Relaxed structures: Pt3Cu2Al10

In Pt3Cu2Al10, one Cu atom in 4 was replaced by Co or Zn. All runs used one cell of 30 atoms, in which the atoms and the lattice relaxed.

Pt3Cu2Al10 (started in I4/mmm), relaxed in N12 (VASP):
{"group": "Fmmm", "cell": {"a": 5.78, "b": 5.782, "c": 29.262}, "sites": [["Al", "8f", 0.25, 0.25, 0.25], ["Al", "16j", 0.25, 0.25, 0.0512], ["Al", "16j", 0.25, 0.25, 0.1532], ["Cu", "8i", 0, 0, 0.2978], ["Pt", "4b", 0, 0, 0.5], ["Pt", "8i", 0, 0, 0.1028]]}

Pt3Cu2Al10 (I4/mmm), relaxed in r2SCAN+rVV10 (our DFT code):
{"group": "I4/mmm", "cell": {"a": 4.109, "c": 29.372}, "sites": [["Al", "4d", 0, 0.5, 0.25], ["Al", "8g", 0, 0.5, 0.0511], ["Al", "8g", 0, 0.5, 0.1532], ["Cu", "4e", 0, 0, 0.2979], ["Pt", "2b", 0, 0, 0.5], ["Pt", "4e", 0, 0, 0.1026]]}

Pt3Cu2Al10 (started in I4/mmm), relaxed in HISS (our DFT code):
{"group": "Fmmm", "cell": {"a": 5.819, "b": 5.82, "c": 29.433}, "sites": [["Al", "8f", 0.25, 0.25, 0.25], ["Al", "16j", 0.25, 0.25, 0.051], ["Al", "16j", 0.25, 0.25, 0.1525], ["Cu", "8i", 0, 0, 0.2978], ["Pt", "4b", 0, 0, 0.5], ["Pt", "8i", 0, 0, 0.1027]]}

Pt3Cu2Al10 (started in I4/mmm), relaxed in HSE06 (our DFT code):
{"group": "Fmmm", "cell": {"a": 5.834, "b": 5.835, "c": 29.474}, "sites": [["Al", "8f", 0.25, 0.25, 0.25], ["Al", "16j", 0.25, 0.25, 0.051], ["Al", "16j", 0.25, 0.25, 0.1525], ["Cu", "8i", 0, 0, 0.2979], ["Pt", "4b", 0, 0, 0.5], ["Pt", "8i", 0, 0, 0.1026]]}

Co substituting for Cu in Pt3Cu2Al10 (I4/mmm), 1 in 4, relaxed in r2SCAN (our DFT code):
{"group": "Amm2", "cell": {"a": 5.828, "b": 5.822, "c": 29.245}, "sites": [["Al", "8f", 0.2419, 0.2423, 0.2511], ["Al", "8f", 0.2422, 0.2427, 0.3453], ["Al", "8f", 0.2496, 0.2498, 0.1537], ["Al", "8f", 0.2506, 0.2493, 0.5513], ["Al", "8f", 0.251, 0.2497, 0.9485], ["Co", "2a", 0, 0, 0.2983], ["Cu", "2a", 0, 0, 0.7023], ["Cu", "2b", 0.5, 0, 0.2024], ["Cu", "2b", 0.5, 0, 0.7976], ["Pt", "2a", 0, 0, 0.1025], ["Pt", "2a", 0, 0, 0.4996], ["Pt", "2a", 0, 0, 0.8975], ["Pt", "2b", 0.5, 0, 0.3971], ["Pt", "2b", 0.5, 0, 0.6031], ["Pt", "2b", 0.5, 0, 0.9998]]}

Co substituting for Cu in Pt3Cu2Al10 (I4/mmm), 1 in 4, relaxed in PBEsol (our DFT code):
{"group": "Amm2", "cell": {"a": 5.819, "b": 5.815, "c": 29.202}, "sites": [["Al", "8f", 0.2423, 0.2426, 0.2511], ["Al", "8f", 0.2426, 0.243, 0.3453], ["Al", "8f", 0.2496, 0.2498, 0.1538], ["Al", "8f", 0.2506, 0.2494, 0.5513], ["Al", "8f", 0.251, 0.2497, 0.9485], ["Co", "2a", 0, 0, 0.2982], ["Cu", "2a", 0, 0, 0.7023], ["Cu", "2b", 0.5, 0, 0.2024], ["Cu", "2b", 0.5, 0, 0.7975], ["Pt", "2a", 0, 0, 0.1025], ["Pt", "2a", 0, 0, 0.4996], ["Pt", "2a", 0, 0, 0.8974], ["Pt", "2b", 0.5, 0, 0.397], ["Pt", "2b", 0.5, 0, 0.6031], ["Pt", "2b", 0.5, 0, 0.9998]]}

Co substituting for Cu in Pt3Cu2Al10 (I4/mmm), 1 in 4, relaxed in N12 (VASP):
{"group": "Amm2", "cell": {"a": 5.785, "b": 5.779, "c": 29.069}, "sites": [["Al", "8f", 0.2416, 0.242, 0.2512], ["Al", "8f", 0.2424, 0.2429, 0.3451], ["Al", "8f", 0.2494, 0.2495, 0.1539], ["Al", "8f", 0.2508, 0.2492, 0.5514], ["Al", "8f", 0.251, 0.2499, 0.9485], ["Co", "2a", 0, 0, 0.2981], ["Cu", "2a", 0, 0, 0.7025], ["Cu", "2b", 0.5, 0, 0.2027], ["Cu", "2b", 0.5, 0, 0.7973], ["Pt", "2a", 0, 0, 0.1026], ["Pt", "2a", 0, 0, 0.4996], ["Pt", "2a", 0, 0, 0.8972], ["Pt", "2b", 0.5, 0, 0.3968], ["Pt", "2b", 0.5, 0, 0.6034], ["Pt", "2b", 0.5, 0, 0.9998]]}

Co substituting for Cu in Pt3Cu2Al10 (I4/mmm), 1 in 4, relaxed in r2SCAN+rVV10 (our DFT code):
{"group": "Amm2", "cell": {"a": 5.815, "b": 5.811, "c": 29.193}, "sites": [["Al", "8f", 0.2422, 0.2425, 0.2511], ["Al", "8f", 0.2425, 0.2429, 0.3453], ["Al", "8f", 0.2497, 0.2498, 0.1537], ["Al", "8f", 0.2506, 0.2494, 0.5513], ["Al", "8f", 0.251, 0.2496, 0.9486], ["Co", "2a", 0, 0, 0.2983], ["Cu", "2a", 0, 0, 0.7023], ["Cu", "2b", 0.5, 0, 0.2024], ["Cu", "2b", 0.5, 0, 0.7976], ["Pt", "2a", 0, 0, 0.1025], ["Pt", "2a", 0, 0, 0.4996], ["Pt", "2a", 0, 0, 0.8975], ["Pt", "2b", 0.5, 0, 0.3971], ["Pt", "2b", 0.5, 0, 0.6031], ["Pt", "2b", 0.5, 0, 0.9998]]}

Co substituting for Cu in Pt3Cu2Al10 (I4/mmm), 1 in 4, relaxed in HISS (our DFT code):
{"group": "Amm2", "cell": {"a": 5.826, "b": 5.815, "c": 29.197}, "sites": [["Al", "8f", 0.2394, 0.2399, 0.2516], ["Al", "8f", 0.2395, 0.2401, 0.3453], ["Al", "8f", 0.2493, 0.2491, 0.1533], ["Al", "8f", 0.2512, 0.25, 0.4485], ["Al", "8f", 0.2514, 0.2491, 0.5512], ["Co", "2a", 0, 0, 0.2981], ["Cu", "2a", 0, 0, 0.7025], ["Cu", "2b", 0.5, 0, 0.2027], ["Cu", "2b", 0.5, 0, 0.7973], ["Pt", "2a", 0, 0, 0.1023], ["Pt", "2a", 0, 0, 0.4997], ["Pt", "2a", 0, 0, 0.8974], ["Pt", "2b", 0.5, 0, 0.3968], ["Pt", "2b", 0.5, 0, 0.6035], ["Pt", "2b", 0.5, 0, 0.9996]]}

Co substituting for Cu in Pt3Cu2Al10 (I4/mmm), 1 in 4, relaxed in HSE06 (our DFT code):
{"group": "Amm2", "cell": {"a": 5.84, "b": 5.83, "c": 29.249}, "sites": [["Al", "8f", 0.2401, 0.2405, 0.2515], ["Al", "8f", 0.2401, 0.2407, 0.3455], ["Al", "8f", 0.2493, 0.2493, 0.1532], ["Al", "8f", 0.2511, 0.25, 0.9486], ["Al", "8f", 0.2512, 0.2491, 0.5512], ["Co", "2a", 0, 0, 0.2982], ["Cu", "2a", 0, 0, 0.7024], ["Cu", "2b", 0.5, 0, 0.2026], ["Cu", "2b", 0.5, 0, 0.7975], ["Pt", "2a", 0, 0, 0.1022], ["Pt", "2a", 0, 0, 0.4996], ["Pt", "2a", 0, 0, 0.8976], ["Pt", "2b", 0.5, 0, 0.397], ["Pt", "2b", 0.5, 0, 0.6033], ["Pt", "2b", 0.5, 0, 0.9996]]}

Zn substituting for Cu in Pt3Cu2Al10 (I4/mmm), 1 in 4, relaxed in r2SCAN (our DFT code):
{"group": "Amm2", "cell": {"a": 5.839, "b": 5.837, "c": 29.517}, "sites": [["Al", "8f", 0.2497, 0.25, 0.051], ["Al", "8f", 0.2501, 0.2498, 0.9494], ["Al", "8f", 0.2501, 0.2498, 0.6524], ["Al", "8f", 0.2552, 0.2448, 0.7487], ["Al", "8f", 0.2553, 0.2447, 0.8485], ["Cu", "2a", 0, 0, 0.7015], ["Cu", "2b", 0.5, 0, 0.2014], ["Cu", "2b", 0.5, 0, 0.798], ["Pt", "2a", 0, 0, 0.1024], ["Pt", "2a", 0, 0, 0.5002], ["Pt", "2a", 0, 0, 0.8979], ["Pt", "2b", 0.5, 0, 0.0003], ["Pt", "2b", 0.5, 0, 0.398], ["Pt", "2b", 0.5, 0, 0.6022], ["Zn", "2a", 0, 0, 0.2981]]}

Zn substituting for Cu in Pt3Cu2Al10 (I4/mmm), 1 in 4, relaxed in PBEsol (our DFT code):
{"group": "Amm2", "cell": {"a": 5.833, "b": 5.832, "c": 29.454}, "sites": [["Al", "8f", 0.2498, 0.25, 0.051], ["Al", "8f", 0.2501, 0.2499, 0.9494], ["Al", "8f", 0.2501, 0.2498, 0.6524], ["Al", "8f", 0.2551, 0.2449, 0.7487], ["Al", "8f", 0.2552, 0.2448, 0.8485], ["Cu", "2a", 0, 0, 0.7015], ["Cu", "2b", 0.5, 0, 0.2015], ["Cu", "2b", 0.5, 0, 0.798], ["Pt", "2a", 0, 0, 0.1024], ["Pt", "2a", 0, 0, 0.5002], ["Pt", "2a", 0, 0, 0.8979], ["Pt", "2b", 0.5, 0, 0.0003], ["Pt", "2b", 0.5, 0, 0.398], ["Pt", "2b", 0.5, 0, 0.6022], ["Zn", "2a", 0, 0, 0.2981]]}

Zn substituting for Cu in Pt3Cu2Al10 (I4/mmm), 1 in 4, relaxed in N12 (VASP):
{"group": "Amm2", "cell": {"a": 5.798, "b": 5.796, "c": 29.359}, "sites": [["Al", "8f", 0.2497, 0.25, 0.051], ["Al", "8f", 0.2501, 0.2497, 0.9494], ["Al", "8f", 0.2502, 0.2497, 0.6523], ["Al", "8f", 0.255, 0.2451, 0.8486], ["Al", "8f", 0.2553, 0.2448, 0.7486], ["Cu", "2a", 0, 0, 0.7014], ["Cu", "2b", 0.5, 0, 0.2014], ["Cu", "2b", 0.5, 0, 0.7981], ["Pt", "2a", 0, 0, 0.1025], ["Pt", "2a", 0, 0, 0.5002], ["Pt", "2a", 0, 0, 0.8979], ["Pt", "2b", 0.5, 0, 0.0004], ["Pt", "2b", 0.5, 0, 0.398], ["Pt", "2b", 0.5, 0, 0.6023], ["Zn", "2a", 0, 0, 0.298]]}

Zn substituting for Cu in Pt3Cu2Al10 (I4/mmm), 1 in 4, relaxed in r2SCAN+rVV10 (our DFT code):
{"group": "Amm2", "cell": {"a": 5.828, "b": 5.826, "c": 29.447}, "sites": [["Al", "8f", 0.2497, 0.25, 0.051], ["Al", "8f", 0.2501, 0.2499, 0.9494], ["Al", "8f", 0.2501, 0.2498, 0.6525], ["Al", "8f", 0.2551, 0.2449, 0.7487], ["Al", "8f", 0.2553, 0.2448, 0.8485], ["Cu", "2a", 0, 0, 0.7015], ["Cu", "2b", 0.5, 0, 0.2014], ["Cu", "2b", 0.5, 0, 0.798], ["Pt", "2a", 0, 0, 0.1024], ["Pt", "2a", 0, 0, 0.5002], ["Pt", "2a", 0, 0, 0.8979], ["Pt", "2b", 0.5, 0, 0.0003], ["Pt", "2b", 0.5, 0, 0.398], ["Pt", "2b", 0.5, 0, 0.6022], ["Zn", "2a", 0, 0, 0.2981]]}

Zn substituting for Cu in Pt3Cu2Al10 (I4/mmm), 1 in 4, relaxed in HISS (our DFT code):
{"group": "Amm2", "cell": {"a": 5.835, "b": 5.831, "c": 29.563}, "sites": [["Al", "8f", 0.2497, 0.25, 0.5509], ["Al", "8f", 0.2501, 0.2498, 0.6516], ["Al", "8f", 0.2501, 0.2497, 0.9495], ["Al", "8f", 0.2551, 0.2448, 0.7486], ["Al", "8f", 0.2555, 0.2446, 0.8494], ["Cu", "2a", 0, 0, 0.7014], ["Cu", "2b", 0.5, 0, 0.2013], ["Cu", "2b", 0.5, 0, 0.798], ["Pt", "2a", 0, 0, 0.1024], ["Pt", "2a", 0, 0, 0.5002], ["Pt", "2a", 0, 0, 0.898], ["Pt", "2b", 0.5, 0, 0.0004], ["Pt", "2b", 0.5, 0, 0.398], ["Pt", "2b", 0.5, 0, 0.6022], ["Zn", "2a", 0, 0, 0.2981]]}

Zn substituting for Cu in Pt3Cu2Al10 (I4/mmm), 1 in 4, relaxed in HSE06 (our DFT code):
{"group": "Amm2", "cell": {"a": 5.851, "b": 5.846, "c": 29.606}, "sites": [["Al", "8f", 0.2497, 0.25, 0.5508], ["Al", "8f", 0.2501, 0.2498, 0.6516], ["Al", "8f", 0.2501, 0.2497, 0.9496], ["Al", "8f", 0.2552, 0.2448, 0.7485], ["Al", "8f", 0.2555, 0.2445, 0.8494], ["Cu", "2a", 0, 0, 0.7013], ["Cu", "2b", 0.5, 0, 0.2012], ["Cu", "2b", 0.5, 0, 0.7982], ["Pt", "2a", 0, 0, 0.1023], ["Pt", "2a", 0, 0, 0.5002], ["Pt", "2a", 0, 0, 0.8981], ["Pt", "2b", 0.5, 0, 0.0004], ["Pt", "2b", 0.5, 0, 0.3982], ["Pt", "2b", 0.5, 0, 0.6021], ["Zn", "2a", 0, 0, 0.2982]]}
